Y2AuGe (Amm2)

This crystal was built from Y2PdGe (Amm2) by replacing Pd by Au.

The geometry is from r2SCAN (our DFT code, 500 eV cutoff) under symmetry constraints. Values from the hybrid HSE06 (our DFT code), PBEsol (our DFT code) and the machine-learned potential PET-OMat-S follow a separate relaxation.

Computing times, on virtual CPUs of a shared Intel Xeon server
Method | k-points | One run
r2SCAN (our DFT code) | 8×10×10 | 2.6 min on 1 CPU
r2SCAN (VASP) | 8×10×10 | not given
PBEsol (our DFT code) | 8×10×10 | 1.8 min on 1 CPU
r2SCAN (our DFT code, second run) | 8×10×10 | 83 s on 1 CPU
r2SCAN-L (VASP) | 8×10×10 | not given
HSE06 (our DFT code) | 7×8×8 | 2.6 min on 4 CPUs
PET-OMat-S | n/a | 1 s on 1 CPU
One run is the wall time to compute the 4-atom cell from scratch, at fixed geometry with those k-points, plus any analysis of its bands, orbitals and charges, which differs between methods.

The Fermi velocity is from interpolated bands, which at times puts it 10 to 20% too low. HSE06 tends to make a metal's bands too wide and its moments too large, so a GGA is often nearer to measurement. The density of states is a broadened average over interpolated bands, and can be 20% or more from the value at the Fermi level itself.

The crystal is orthorhombic (Amm2). Its primitive cell in POSCAR format:
Y2AuGe
1.0
4.2723 0 0
0 2.0455 5.4359
0 -2.0455 5.4359
Ge Y Au
1 2 1
Direct
0.5 0.4447 0.4447
0 0.9991 0.9991
0.5 0.723 0.723
0 0.2757 0.2757

Property | r2SCAN | HSE06 | PBEsol | PET-OMat-S
Formation energy (eV/atom) | −1.009 | −0.987 | −0.930 | −0.907
Volume per atom (Å³) | 23.75 | 23.80 | 22.99 | 23.95
Bulk modulus (GPa) | n/a | n/a | 88 | 79
Density of states at E_F (states/eV per atom) | 0.36 | 0.28 | 0.52 | n/a
Shear modulus (GPa) | n/a | n/a | 46 | 39
Debye temperature from elasticity (K) | n/a | n/a | 279 | 260
Highest phonon at Γ (cm⁻¹) | 180 | 181 | 188 | 175
Mean Fermi velocity (10⁵ m/s) | 4.1 | 4.7 | 3.4 | n/a

It has no band gap in r2SCAN. It has none in HSE06 either.

At 0 K, r2SCAN finds no imaginary vibration at the zone centre.